EuCo3Si2 (Imma)

The starting structure is that of ErCo3Si2 (Imma), with Er replaced by Eu.

VASP relaxed the atoms and the lattice in PBE+U, with PBE PAW potentials (Si, Co, Eu), a 520 eV cutoff, Gaussian smearing of 0.1 eV, U = 6 eV on Eu f and 6×6×6 k-points along the computed cell's own vectors. The spins are collinear and spin–orbit coupling is left out, so no moment has an orbital part. An atom's moment is the part within a sphere round it, so the atoms' moments needn't add up to the cell's. In a test, a search of spin orders like the one below ended with antiparallel spins for three in four known antiferromagnets, and with parallel ones for seven in eight ferromagnets.

Computing times, on virtual CPUs of a shared Intel Xeon server
Method | k-points | Work | Runs | Total CPU time
PBE+U (VASP) | 6×6×6 | 1 cell of 12 atoms, relaxed | 5 | 12 h
A total includes any relaxation, mostly from another method's geometry, and further runs for band edges, spin states, other properties or references, whose cells and meshes can differ.

The PBE+U formation energy is against the pure elements, each relaxed by the same method, and has no fitted corrections. In a test on known compounds, such values lay typically 0.05 eV per atom from measured enthalpies, and over 0.18 in one case of ten. It doesn't show whether the crystal is stable against other compounds.

Property | Method and value
Net spin moment of the 12-atom cell | PBE+U gives 13.00 μB
Formation energy | PBE+U gives −0.465 eV/atom
Volume | PBE+U gives 14.20 Å³ per atom

In PBE+U the state given has antiparallel spins that don't cancel, and no gap or one of under 0.1 eV. Its spins started with sizes of 2.5 μB on Co and 7 μB on Eu. The crystal was first relaxed from a start with the spin of Eu opposed to those of the 3d metals, and two other patterns of signs were then tried at that geometry. The first state is the one given. The nearest other had antiparallel spins that cancel, and lay 30 meV per atom of Eu above it. An order that wasn't tried may lie lower. The relaxation kept the symmetry of the atoms and their starting spins. Any distortions of under 0.02 Å were then averaged out.

The crystal is orthorhombic, Imma (No. 74), with a = 6.794 Å, b = 9.328 Å, c = 5.377 Å. These and the sites are of the conventional cell, and the computed one has 12 atoms.

Element | Site | Position | Spin moment in PBE+U (μB)
Si | 8h | 0, 0.0788, 0.2019 | 0.00
Co | 4c | 1/4, 1/4, 1/4 | −0.26
Co | 8f | 0.2811, 0, 0 | −0.17
Eu | 4e | 0, 1/4, 0.7213 | 6.66